Relaxed structures: InAl2PSb2

Films of InAl2PSb2 with (11-20) faces were cut to different thicknesses. Each has the bulk's composition, and bare surfaces. Indices refer to the conventional cell of the ordered crystal (P3m1). The in-plane lattice was held at the bulk's, and all atoms relaxed.

InAl2PSb2 (P3m1), relaxed in HSE06 (our DFT code):
{"group": "P3m1", "cell": {"a": 4.276, "c": 10.597}, "sites": [["Al", "1b", "1/3", "2/3", 0.3216], ["Al", "1c", "2/3", "1/3", 0.6611], ["In", "1a", 0, 0, 0.0208], ["P", "1a", 0, 0, 0.2623], ["Sb", "1b", "1/3", "2/3", 0.5734], ["Sb", "1c", "2/3", "1/3", 0.9108]]}

The (11-20) surface of InAl2PSb2 (P3m1), 4.3 Å film, relaxed in HSE06 (our DFT code):
12
Lattice="10.5926 0 0 0 7.4099 0 0 0 15.1324" pbc="T T F"
Sb 1.097 5.918 5.949
Sb 4.57 1.141 6.181
P 7.992 3.467 6.694
Al 3.419 6.374 7.183
Al 6.945 1.476 7.331
In 10.402 3.855 7.355
In 10.402 0.15 7.777
Al 6.945 5.18 7.802
Al 3.419 2.669 7.95
P 7.992 7.172 8.438
Sb 4.57 4.846 8.951
Sb 1.097 2.213 9.183

The (11-20) surface of InAl2PSb2 (P3m1), 4.3 Å film, relaxed in PBEsol (our DFT code):
12
Lattice="10.572 0 0 0 7.3867 0 0 0 15.1324" pbc="T T F"
Sb 1.101 5.896 5.955
Sb 4.57 1.117 6.163
P 7.978 3.46 6.666
Al 3.408 6.355 7.216
Al 6.927 1.48 7.346
In 10.374 3.852 7.37
In 10.374 0.159 7.763
Al 6.927 5.174 7.786
Al 3.408 2.661 7.916
P 7.978 7.153 8.466
Sb 4.57 4.811 8.97
Sb 1.101 2.202 9.177

The (11-20) surface of InAl2PSb2 (P3m1), 4.3 Å film, relaxed in r2SCAN (our DFT code):
12
Lattice="10.6118 0 0 0 7.4162 0 0 0 15.1324" pbc="T T F"
Sb 1.099 5.923 5.944
Sb 4.578 1.145 6.187
P 8.008 3.464 6.706
Al 3.425 6.379 7.176
Al 6.958 1.474 7.332
In 10.422 3.863 7.361
In 10.422 0.155 7.771
Al 6.958 5.182 7.8
Al 3.425 2.67 7.957
P 8.008 7.173 8.426
Sb 4.578 4.853 8.946
Sb 1.099 2.215 9.188

The (11-20) surface of InAl2PSb2 (P3m1), 4.3 Å film, relaxed in LDA (CP2K):
12
Lattice="10.4748 0 0 0 7.3347 0 0 0 15.1324" pbc="T T F"
Sb 1.091 5.854 5.967
Sb 4.523 1.12 6.188
P 7.903 3.431 6.672
Al 3.378 6.313 7.206
Al 6.864 1.463 7.344
In 10.284 3.823 7.373
In 10.284 0.156 7.76
Al 6.864 5.13 7.788
Al 3.378 2.646 7.926
P 7.903 7.098 8.46
Sb 4.523 4.788 8.945
Sb 1.091 2.186 9.165

The (11-20) surface of InAl2PSb2 (P3m1), 6.4 Å film, relaxed in HSE06 (our DFT code):
18
Lattice="10.5926 0 0 0 7.4099 0 0 0 17.2649" pbc="T T F"
Sb 0.856 6.302 6.011
Sb 4.559 1.273 6.188
P 7.823 3.599 6.598
In 10.333 3.873 6.792
Al 3.392 6.397 6.847
Al 7.046 1.427 7.097
Al 3.826 2.192 8.632
Sb 1.133 2.28 8.632
Al 7.248 4.75 8.632
Sb 4.534 4.79 8.632
In 10.572 7.136 8.632
P 7.947 7.211 8.632
Al 7.046 1.427 10.168
Al 3.392 6.397 10.418
In 10.333 3.873 10.473
P 7.823 3.599 10.667
Sb 4.559 1.273 11.077
Sb 0.856 6.302 11.254

The (11-20) surface of InAl2PSb2 (P3m1), 6.4 Å film, relaxed in PBEsol (our DFT code):
18
Lattice="10.572 0 0 0 7.3867 0 0 0 17.2649" pbc="T T F"
Sb 0.845 6.3 6.018
Sb 4.551 1.277 6.172
P 7.805 3.595 6.585
In 10.314 3.87 6.821
Al 3.376 6.392 6.878
Al 7.027 1.429 7.117
Al 3.85 2.146 8.632
Sb 1.148 2.251 8.632
Al 7.25 4.722 8.632
Sb 4.531 4.76 8.632
In 10.539 7.09 8.632
P 7.925 7.172 8.632
Al 7.027 1.429 10.148
In 10.314 3.87 10.444
Al 3.376 6.392 10.387
P 7.805 3.595 10.68
Sb 4.551 1.277 11.093
Sb 0.845 6.3 11.246

The (11-20) surface of InAl2PSb2 (P3m1), 6.4 Å film, relaxed in r2SCAN (our DFT code):
18
Lattice="10.6118 0 0 0 7.4162 0 0 0 17.2649" pbc="T T F"
Sb 0.858 6.31 6.005
Sb 4.57 1.271 6.183
P 7.836 3.602 6.599
In 10.349 3.877 6.788
Al 3.4 6.4 6.837
Al 7.06 1.43 7.094
Al 3.833 2.191 8.632
Sb 1.136 2.281 8.632
Sb 4.54 4.796 8.632
Al 7.261 4.757 8.632
In 10.591 7.137 8.632
P 7.959 7.219 8.632
Al 7.06 1.43 10.171
Al 3.4 6.4 10.428
In 10.349 3.877 10.476
P 7.836 3.602 10.666
Sb 4.57 1.271 11.082
Sb 0.858 6.31 11.26

The (11-20) surface of InAl2PSb2 (P3m1), 6.4 Å film, relaxed in LDA (CP2K):
18
Lattice="10.4748 0 0 0 7.3347 0 0 0 17.2649" pbc="T T F"
Sb 0.84 6.257 6.036
Sb 4.506 1.269 6.204
P 7.725 3.569 6.601
In 10.219 3.844 6.828
Al 3.356 6.335 6.866
Al 6.967 1.409 7.12
Sb 1.13 2.244 8.632
Al 3.802 2.15 8.632
Sb 4.485 4.734 8.632
Al 7.175 4.693 8.632
In 10.453 7.043 8.632
P 7.856 7.118 8.632
Al 6.967 1.409 10.145
In 10.219 3.844 10.437
Al 3.356 6.335 10.398
P 7.725 3.569 10.664
Sb 4.506 1.269 11.061
Sb 0.84 6.257 11.228

The (11-20) surface of InAl2PSb2 (P3m1), 8.5 Å film, relaxed in HSE06 (our DFT code):
24
Lattice="10.5926 0 0 0 7.4099 0 0 0 19.3973" pbc="T T F"
Sb 0.908 6.258 5.863
Sb 4.555 1.281 6.156
P 7.806 3.612 6.709
In 10.305 3.955 6.884
Al 3.377 6.444 6.916
Al 6.96 1.477 7.282
In 10.51 7.24 8.351
Al 3.687 2.316 8.462
Sb 1.031 2.353 8.701
Sb 4.541 4.842 8.68
Al 7.243 4.828 8.654
P 7.927 7.262 8.716
Sb 4.541 1.138 10.717
Al 7.243 1.123 10.744
P 7.927 3.557 10.681
Sb 1.031 6.058 10.697
Al 3.687 6.021 10.935
In 10.51 3.535 11.046
Al 6.96 5.182 12.116
In 10.305 0.25 12.513
Al 3.377 2.739 12.481
P 7.806 7.317 12.688
Sb 4.555 4.986 13.242
Sb 0.908 2.553 13.534

The (11-20) surface of InAl2PSb2 (P3m1), 8.5 Å film, relaxed in PBEsol (our DFT code):
24
Lattice="10.572 0 0 0 7.3867 0 0 0 19.3973" pbc="T T F"
Sb 0.907 6.24 5.862
Sb 4.543 1.283 6.142
P 7.786 3.607 6.704
In 10.283 3.956 6.924
Al 3.361 6.44 6.95
Al 6.931 1.482 7.315
In 10.486 7.21 8.341
Al 3.687 2.294 8.457
Sb 1.033 2.339 8.722
Sb 4.542 4.819 8.687
Al 7.243 4.808 8.663
P 7.915 7.228 8.721
Sb 4.542 1.126 10.71
Al 7.243 1.115 10.735
P 7.915 3.535 10.676
Sb 1.033 6.032 10.675
Al 3.687 5.988 10.94
In 10.486 3.517 11.057
Al 6.931 5.175 12.082
Al 3.361 2.747 12.447
In 10.283 0.263 12.474
P 7.786 7.3 12.693
Sb 4.543 4.977 13.255
Sb 0.907 2.547 13.535

The (11-20) surface of InAl2PSb2 (P3m1), 8.5 Å film, relaxed in r2SCAN (our DFT code):
24
Lattice="10.6118 0 0 0 7.4162 0 0 0 19.3973" pbc="T T F"
Sb 0.908 6.268 5.855
Sb 4.563 1.285 6.155
P 7.823 3.614 6.713
In 10.326 3.962 6.879
Al 3.386 6.448 6.897
Al 6.977 1.476 7.268
In 10.528 7.239 8.353
Al 3.694 2.318 8.468
Sb 1.033 2.351 8.695
Sb 4.548 4.849 8.667
Al 7.255 4.834 8.654
P 7.937 7.27 8.71
Sb 4.548 1.141 10.73
Al 7.255 1.126 10.743
P 7.937 3.562 10.687
Sb 1.033 6.059 10.703
Al 3.694 6.026 10.93
In 10.528 3.531 11.045
Al 6.977 5.184 12.13
In 10.326 0.253 12.519
Al 3.386 2.739 12.5
P 7.823 7.322 12.684
Sb 4.563 4.994 13.242
Sb 0.908 2.56 13.543

The (11-20) surface of InAl2PSb2 (P3m1), 8.5 Å film, relaxed in LDA (CP2K):
24
Lattice="10.4748 0 0 0 7.3347 0 0 0 19.3973" pbc="T T F"
Sb 0.898 6.21 5.895
Sb 4.497 1.28 6.184
P 7.709 3.582 6.722
In 10.192 3.932 6.924
Al 3.343 6.381 6.94
Al 6.882 1.456 7.302
In 10.396 7.15 8.368
Al 3.65 2.287 8.478
Sb 1.019 2.322 8.709
Sb 4.494 4.79 8.687
Al 7.169 4.775 8.667
P 7.839 7.177 8.729
Sb 4.494 1.123 10.71
Al 7.169 1.108 10.73
P 7.839 3.51 10.669
Sb 1.019 5.989 10.689
Al 3.65 5.954 10.919
In 10.396 3.482 11.029
Al 6.882 5.123 12.095
In 10.192 0.265 12.473
Al 3.343 2.714 12.457
P 7.709 7.25 12.675
Sb 4.497 4.948 13.213
Sb 0.898 2.543 13.503

The (11-20) surface of InAl2PSb2 (P3m1), 10.7 Å film, relaxed in HSE06 (our DFT code):
30
Lattice="10.5926 0 0 0 7.4099 0 0 0 21.5297" pbc="T T F"
Sb 0.854 6.333 5.866
Sb 4.575 1.303 6.171
P 7.777 3.629 6.788
In 10.276 3.995 6.802
Al 3.349 6.473 6.867
Al 6.951 1.482 7.336
In 10.489 7.257 8.396
Al 3.724 2.33 8.496
Sb 1.059 2.356 8.526
Sb 4.518 4.866 8.606
Al 7.212 4.838 8.747
P 7.921 7.266 8.783
Al 7.288 1.141 10.765
Sb 4.581 1.168 10.765
P 7.874 3.608 10.765
In 10.471 3.562 10.765
Sb 0.923 6.134 10.765
Al 3.581 6.096 10.765
P 7.921 7.266 12.747
Al 7.212 4.838 12.783
Sb 4.518 4.866 12.924
Al 3.724 2.33 13.034
Sb 1.059 2.356 13.004
In 10.489 7.257 13.133
Al 6.951 1.482 14.193
P 7.777 3.629 14.742
In 10.276 3.995 14.728
Al 3.349 6.473 14.663
Sb 4.575 1.303 15.358
Sb 0.854 6.333 15.663

The (11-20) surface of InAl2PSb2 (P3m1), 10.7 Å film, relaxed in PBEsol (our DFT code):
30
Lattice="10.572 0 0 0 7.3867 0 0 0 21.5297" pbc="T T F"
Sb 0.844 6.328 5.875
Sb 4.564 1.31 6.164
P 7.754 3.621 6.789
In 10.252 3.998 6.841
Al 3.325 6.476 6.903
Al 6.92 1.484 7.376
In 10.463 7.222 8.401
Sb 1.065 2.339 8.534
Al 3.731 2.309 8.498
Sb 4.515 4.847 8.605
Al 7.208 4.817 8.758
P 7.908 7.229 8.793
Al 7.294 1.133 10.765
Sb 4.592 1.159 10.765
In 10.452 3.545 10.765
P 7.862 3.588 10.765
Sb 0.921 6.115 10.765
Al 3.577 6.072 10.765
P 7.908 7.229 12.737
Al 7.208 4.817 12.772
Sb 4.515 4.847 12.925
Sb 1.065 2.339 12.996
Al 3.731 2.309 13.031
In 10.463 7.222 13.129
Al 6.92 1.484 14.153
Al 3.325 6.476 14.627
P 7.754 3.621 14.741
In 10.252 3.998 14.689
Sb 4.564 1.31 15.366
Sb 0.844 6.328 15.654

The (11-20) surface of InAl2PSb2 (P3m1), 10.7 Å film, relaxed in r2SCAN (our DFT code):
30
Lattice="10.6118 0 0 0 7.4162 0 0 0 21.5297" pbc="T T F"
Sb 0.857 6.344 5.857
Sb 4.585 1.304 6.164
P 7.795 3.631 6.789
In 10.296 4.003 6.797
Al 3.357 6.478 6.853
Al 6.968 1.483 7.323
In 10.506 7.259 8.393
Al 3.731 2.331 8.493
Sb 1.062 2.357 8.521
Sb 4.524 4.872 8.599
Al 7.225 4.843 8.745
P 7.932 7.274 8.778
Al 7.3 1.142 10.765
Sb 4.589 1.168 10.765
P 7.883 3.613 10.765
In 10.486 3.562 10.765
Sb 0.924 6.136 10.765
Al 3.586 6.1 10.765
Al 7.225 4.843 12.785
P 7.932 7.274 12.751
Sb 4.524 4.872 12.931
Al 3.731 2.331 13.036
Sb 1.062 2.357 13.008
In 10.506 7.259 13.137
Al 6.968 1.483 14.207
P 7.795 3.631 14.741
In 10.296 4.003 14.733
Al 3.357 6.478 14.676
Sb 4.585 1.304 15.365
Sb 0.857 6.344 15.673

The (11-20) surface of InAl2PSb2 (P3m1), 10.7 Å film, relaxed in LDA (CP2K):
30
Lattice="10.4748 0 0 0 7.3347 0 0 0 21.5297" pbc="T T F"
Sb 0.843 6.29 5.912
Sb 4.516 1.303 6.211
P 7.68 3.596 6.812
In 10.165 3.974 6.858
Al 3.311 6.414 6.908
Al 6.87 1.461 7.37
In 10.372 7.172 8.422
Sb 1.048 2.327 8.549
Al 3.689 2.3 8.523
Sb 4.469 4.813 8.624
Al 7.136 4.784 8.767
P 7.832 7.179 8.805
Al 7.216 1.127 10.765
Sb 4.538 1.151 10.765
In 10.354 3.522 10.765
P 7.783 3.566 10.765
Al 3.547 6.03 10.765
Sb 0.916 6.068 10.765
P 7.832 7.179 12.725
Al 7.136 4.784 12.763
Sb 4.469 4.813 12.906
Sb 1.048 2.327 12.981
Al 3.689 2.3 13.007
In 10.372 7.172 13.107
Al 6.87 1.461 14.16
Al 3.311 6.414 14.622
P 7.68 3.596 14.718
In 10.165 3.974 14.672
Sb 4.516 1.303 15.319
Sb 0.843 6.29 15.618
